Relaxed structures: MnFe4PdNi4

The amount of Pt in MnFe4PdNi4 was varied, by putting it in place of one Fe atom (site 2 of 4) in cells of 20 and 10 atoms. In each cell the atoms and the lattice relaxed.

MnFe4PdNi4 (P4mm), spin-polarized, relaxed in r2SCAN:
{"group": "P4mm", "cell": {"a": 2.608, "c": 17.562}, "sites": [["Fe", "1a", 0, 0, 0.1929], ["Fe", "1a", 0, 0, 0.6132], ["Fe", "1a", 0, 0, 0.8064], ["Fe", "1a", 0, 0, 0.9998], ["Mn", "1a", 0, 0, 0.3873], ["Ni", "1b", 0.5, 0.5, 0.0966], ["Ni", "1b", 0.5, 0.5, 0.2882], ["Ni", "1b", 0.5, 0.5, 0.7097], ["Ni", "1b", 0.5, 0.5, 0.9032], ["Pd", "1b", 0.5, 0.5, 0.5028]]}

MnFe4PdNi4 (P4mm), spin-polarized, relaxed in HSE06 (doubtful):
{"group": "P4mm", "cell": {"a": 2.758, "c": 16.656}, "sites": [["Fe", "1a", 0, 0, 0.1919], ["Fe", "1a", 0, 0, 0.6135], ["Fe", "1a", 0, 0, 0.8077], ["Fe", "1a", 0, 0, 0.9999], ["Mn", "1a", 0, 0, 0.3861], ["Ni", "1b", 0.5, 0.5, 0.0949], ["Ni", "1b", 0.5, 0.5, 0.2826], ["Ni", "1b", 0.5, 0.5, 0.7161], ["Ni", "1b", 0.5, 0.5, 0.906], ["Pd", "1b", 0.5, 0.5, 0.5013]]}

Pt substituting for Fe (site 2 of 4) in MnFe4PdNi4 (P4mm), 12.5% Pt, spin-polarized, relaxed in PBEsol:
20
Lattice="-2.5624 2.5624 0 -2.5624 -2.5624 0 2.5624 0 17.7938" pbc="T T T"
Ni -1.281 -1.281 1.617
Ni -1.281 1.281 1.617
Fe -2.562 0 3.447
Pt 0 0 3.439
Ni -1.281 -1.281 5.261
Ni -1.281 1.281 5.261
Mn -2.562 0 6.988
Mn 0 0 6.999
Pd -1.281 -1.281 8.984
Pd -1.281 1.281 8.984
Fe -2.562 0 10.918
Fe 0 0 10.919
Ni -1.281 -1.281 12.609
Ni -1.281 1.281 12.609
Fe -2.562 0 14.313
Fe 0 0 14.314
Ni -1.281 -1.281 16.016
Ni -1.281 1.281 16.016
Fe -2.562 0 17.709
Fe 0 0 17.711

Pt substituting for Fe (site 2 of 4) in MnFe4PdNi4 (P4mm), 12.5% Pt, spin-polarized, relaxed in r2SCAN:
20
Lattice="-2.6143 2.6143 0 -2.6143 -2.6143 0 2.6143 0 17.7767" pbc="T T T"
Ni -1.307 -1.307 1.615
Ni -1.307 1.307 1.615
Fe -2.614 0 3.434
Pt 0 0 3.423
Ni -1.307 -1.307 5.226
Ni -1.307 1.307 5.226
Mn -2.614 0 6.958
Mn 0 0 6.979
Pd -1.307 -1.307 8.993
Pd -1.307 1.307 8.993
Fe -2.614 0 10.926
Fe 0 0 10.927
Ni -1.307 -1.307 12.613
Ni -1.307 1.307 12.613
Fe -2.614 0 14.305
Fe 0 0 14.309
Ni -1.307 -1.307 16.002
Ni -1.307 1.307 16.002
Fe -2.614 0 17.69
Fe 0 0 17.695

Pt substituting for Fe (site 2 of 4) in MnFe4PdNi4 (P4mm), 25% Pt, spin-polarized, relaxed in PBEsol:
10
Lattice="2.597 0 0 0 2.597 0 0 0 17.6656" pbc="T T T"
Ni 1.298 1.298 1.529
Pt 0 0 3.413
Ni 1.298 1.298 5.3
Mn 0 0 6.985
Pd 1.298 1.298 8.952
Fe 0 0 10.855
Ni 1.298 1.298 12.52
Fe 0 0 14.197
Ni 1.298 1.298 15.871
Fe 0 0 17.538

Pt substituting for Fe (site 2 of 4) in MnFe4PdNi4 (P4mm), 25% Pt, spin-polarized, relaxed in r2SCAN:
10
Lattice="2.6669 0 0 0 2.6669 0 0 0 17.4285" pbc="T T T"
Ni 1.333 1.333 1.481
Pt 0 0 3.337
Ni 1.333 1.333 5.176
Mn 0 0 6.864
Pd 1.333 1.333 8.845
Fe 0 0 10.727
Ni 1.333 1.333 12.375
Fe 0 0 14.028
Ni 1.333 1.333 15.699
Fe 0 0 17.325

Pt substituting for Fe (site 2 of 4) in MnFe4PdNi4 (P4mm), 25% Pt, spin-polarized, relaxed in HSE06 (doubtful):
10
Lattice="2.7669 0 0 0 2.7669 0 0 0 16.862" pbc="T T T"
Ni 1.383 1.383 1.428
Pt 0 0 3.195
Ni 1.383 1.383 4.947
Mn 0 0 6.597
Pd 1.383 1.383 8.512
Fe 0 0 10.374
Ni 1.383 1.383 12.077
Fe 0 0 13.599
Ni 1.383 1.383 15.213
Fe 0 0 16.799
